Relaxed structures: TaPt6Al

In TaPt6Al, every Pt atom was replaced by Pd or Au. Each began in the structure of TaPt6Al, and the atoms and the lattice relaxed within its symmetry.

TaPt6Al (P4/mmm), relaxed in AM05 (VASP):
{"group": "P4/mmm", "cell": {"a": 3.915, "c": 7.788}, "sites": [["Al", "1b", 0, 0, 0.5], ["Pt", "1c", 0.5, 0.5, 0], ["Pt", "1d", 0.5, 0.5, 0.5], ["Pt", "4i", 0, 0.5, 0.2482], ["Ta", "1a", 0, 0, 0]]}

TaPt6Al (P4/mmm), relaxed in TM (VASP):
{"group": "P4/mmm", "cell": {"a": 3.926, "c": 7.803}, "sites": [["Al", "1b", 0, 0, 0.5], ["Pt", "1c", 0.5, 0.5, 0], ["Pt", "1d", 0.5, 0.5, 0.5], ["Pt", "4i", 0, 0.5, 0.2488], ["Ta", "1a", 0, 0, 0]]}

TaPd6Al (P4/mmm), relaxed in AM05 (VASP):
{"group": "P4/mmm", "cell": {"a": 3.877, "c": 7.739}, "sites": [["Al", "1b", 0, 0, 0.5], ["Pd", "1c", 0.5, 0.5, 0], ["Pd", "1d", 0.5, 0.5, 0.5], ["Pd", "4i", 0, 0.5, 0.248], ["Ta", "1a", 0, 0, 0]]}

TaPd6Al (P4/mmm), relaxed in TM (VASP):
{"group": "P4/mmm", "cell": {"a": 3.893, "c": 7.767}, "sites": [["Al", "1b", 0, 0, 0.5], ["Pd", "1c", 0.5, 0.5, 0], ["Pd", "1d", 0.5, 0.5, 0.5], ["Pd", "4i", 0, 0.5, 0.2488], ["Ta", "1a", 0, 0, 0]]}

TaPd6Al (P4/mmm), relaxed in r2SCAN+D3(BJ) (our DFT code):
{"group": "P4/mmm", "cell": {"a": 3.884, "c": 7.745}, "sites": [["Al", "1b", 0, 0, 0.5], ["Pd", "1c", 0.5, 0.5, 0], ["Pd", "1d", 0.5, 0.5, 0.5], ["Pd", "4i", 0, 0.5, 0.2487], ["Ta", "1a", 0, 0, 0]]}

TaAu6Al (P4/mmm), unstable to distortion according to a learned potential, relaxed in PBEsol (our DFT code):
{"group": "P4/mmm", "cell": {"a": 4.821, "c": 5.85}, "sites": [["Al", "1b", 0, 0, 0.5], ["Au", "1c", 0.5, 0.5, 0], ["Au", "1d", 0.5, 0.5, 0.5], ["Au", "4i", 0, 0.5, 0.2484], ["Ta", "1a", 0, 0, 0]]}

TaAu6Al (P4/mmm), unstable to distortion according to a learned potential, relaxed in AM05 (VASP):
{"group": "P4/mmm", "cell": {"a": 4.803, "c": 5.859}, "sites": [["Al", "1b", 0, 0, 0.5], ["Au", "1c", 0.5, 0.5, 0], ["Au", "1d", 0.5, 0.5, 0.5], ["Au", "4i", 0, 0.5, 0.2484], ["Ta", "1a", 0, 0, 0]]}

TaAu6Al (P4/mmm), unstable to distortion according to a learned potential, relaxed in TM (VASP):
{"group": "P4/mmm", "cell": {"a": 4.814, "c": 5.884}, "sites": [["Al", "1b", 0, 0, 0.5], ["Au", "1c", 0.5, 0.5, 0], ["Au", "1d", 0.5, 0.5, 0.5], ["Au", "4i", 0, 0.5, 0.2489], ["Ta", "1a", 0, 0, 0]]}

TaAu6Al (P4/mmm), unstable to distortion according to a learned potential, relaxed in r2SCAN+D3(BJ) (our DFT code):
{"group": "P4/mmm", "cell": {"a": 4.837, "c": 5.846}, "sites": [["Al", "1b", 0, 0, 0.5], ["Au", "1c", 0.5, 0.5, 0], ["Au", "1d", 0.5, 0.5, 0.5], ["Au", "4i", 0, 0.5, 0.2485], ["Ta", "1a", 0, 0, 0]]}

TaAu6Al (P4/mmm), unstable to distortion according to a learned potential, relaxed in HSE06 (our DFT code):
{"group": "P4/mmm", "cell": {"a": 4.843, "c": 5.924}, "sites": [["Al", "1b", 0, 0, 0.5], ["Au", "1c", 0.5, 0.5, 0], ["Au", "1d", 0.5, 0.5, 0.5], ["Au", "4i", 0, 0.5, 0.2471], ["Ta", "1a", 0, 0, 0]]}

TaAu6Al (P4/mmm), held on the lattice of TaPt6Al, relaxed in r2SCAN (our DFT code):
{"group": "P4/mmm", "cell": {"a": 3.943, "c": 7.832}, "sites": [["Al", "1b", 0, 0, 0.5], ["Au", "1c", 0.5, 0.5, 0], ["Au", "1d", 0.5, 0.5, 0.5], ["Au", "4i", 0, 0.5, 0.2539], ["Ta", "1a", 0, 0, 0]]}

TaAu6Al (P4/mmm), held on the lattice of TaPt6Al, relaxed in PBEsol (our DFT code):
{"group": "P4/mmm", "cell": {"a": 3.924, "c": 7.805}, "sites": [["Al", "1b", 0, 0, 0.5], ["Au", "1c", 0.5, 0.5, 0], ["Au", "1d", 0.5, 0.5, 0.5], ["Au", "4i", 0, 0.5, 0.2535], ["Ta", "1a", 0, 0, 0]]}

TaAu6Al (P4/mmm), held on the lattice of TaPt6Al, relaxed in AM05 (VASP):
{"group": "P4/mmm", "cell": {"a": 3.915, "c": 7.788}, "sites": [["Al", "1b", 0, 0, 0.5], ["Au", "1c", 0.5, 0.5, 0], ["Au", "1d", 0.5, 0.5, 0.5], ["Au", "4i", 0, 0.5, 0.2535], ["Ta", "1a", 0, 0, 0]]}

TaAu6Al (P4/mmm), held on the lattice of TaPt6Al, relaxed in TM (VASP):
{"group": "P4/mmm", "cell": {"a": 3.926, "c": 7.803}, "sites": [["Al", "1b", 0, 0, 0.5], ["Au", "1c", 0.5, 0.5, 0], ["Au", "1d", 0.5, 0.5, 0.5], ["Au", "4i", 0, 0.5, 0.254], ["Ta", "1a", 0, 0, 0]]}

TaAu6Al (P4/mmm), held on the lattice of TaPt6Al, relaxed in r2SCAN+D3(BJ) (our DFT code):
{"group": "P4/mmm", "cell": {"a": 3.924, "c": 7.798}, "sites": [["Al", "1b", 0, 0, 0.5], ["Au", "1c", 0.5, 0.5, 0], ["Au", "1d", 0.5, 0.5, 0.5], ["Au", "4i", 0, 0.5, 0.2542], ["Ta", "1a", 0, 0, 0]]}

TaAu6Al (P4/mmm), held on the lattice of TaPt6Al, relaxed in HSE06 (our DFT code):
{"group": "P4/mmm", "cell": {"a": 3.933, "c": 7.815}, "sites": [["Al", "1b", 0, 0, 0.5], ["Au", "1c", 0.5, 0.5, 0], ["Au", "1d", 0.5, 0.5, 0.5], ["Au", "4i", 0, 0.5, 0.254], ["Ta", "1a", 0, 0, 0]]}
